Ga2S2Te (R-3m)

The starting structure is that of Sb2SeTe2 (R3m), with half of the Te replaced by S and Sb replaced by Ga and Se replaced by S in one ordered arrangement.

Method
The geometry is from r2SCAN+D3(BJ) (our DFT code, 500 eV cutoff) under symmetry constraints. Values from rVV10 (our DFT code) follow a separate relaxation.

Computing times, on virtual CPUs of a shared AMD EPYC server
Method | k-points | One run
r2SCAN+D3(BJ) (our DFT code) | 11×11×11 | 53 s on 1 CPU
r2SCAN+D3(BJ) (VASP) | 11×11×11 | not given
rVV10 (our DFT code) | 11×11×11 | 41 s on 1 CPU
r2SCAN-L (VASP) | 11×11×11 | not given
r2SCAN+D4 (VASP) | 11×11×11 | not given
HSE06+D3(BJ) (our DFT code) | 10×10×10 | 26 s on 12 CPUs
One run is the wall time to compute the 5-atom cell from scratch, at fixed geometry with those k-points, plus any analysis of its bands, orbitals and charges, which differs between methods.

The formation energy's elemental references include the S8 molecule. The density of states is a broadened average over interpolated bands, and can be 20% or more from the value at the Fermi level itself. The k-mesh alone can make changes of about 3% in the density of states, so its trend here is hardly resolved.

Properties
Property | r2SCAN+D3(BJ) | rVV10
Formation energy (eV/atom) | −0.510 | −0.426
Volume per atom (Å³) | 21.45 | 22.60
Density of states at E_F (states/eV per atom) | 0.22 | 0.28
Highest phonon at Γ (cm⁻¹) | n/a | 296

It has no band gap in r2SCAN+D3(BJ). It has none in HSE06+D3(BJ) either.

Stability
At 0 K, rVV10 finds almost no stiffness against one strain, though local-orbital LDA in the program CP2K finds no imaginary vibration at the zone centre.

Structure
The crystal is trigonal (R-3m). Its primitive cell in extended XYZ format, in Å:
5
Lattice="1.8221 3.156 0 -1.8221 3.156 0 0 -2.104 9.325" pbc="T T T"
S 0 0 6.175
S 0 4.208 3.15
Ga 0 2.104 2.066
Ga 0 2.104 7.259
Te 0 -2.104 9.325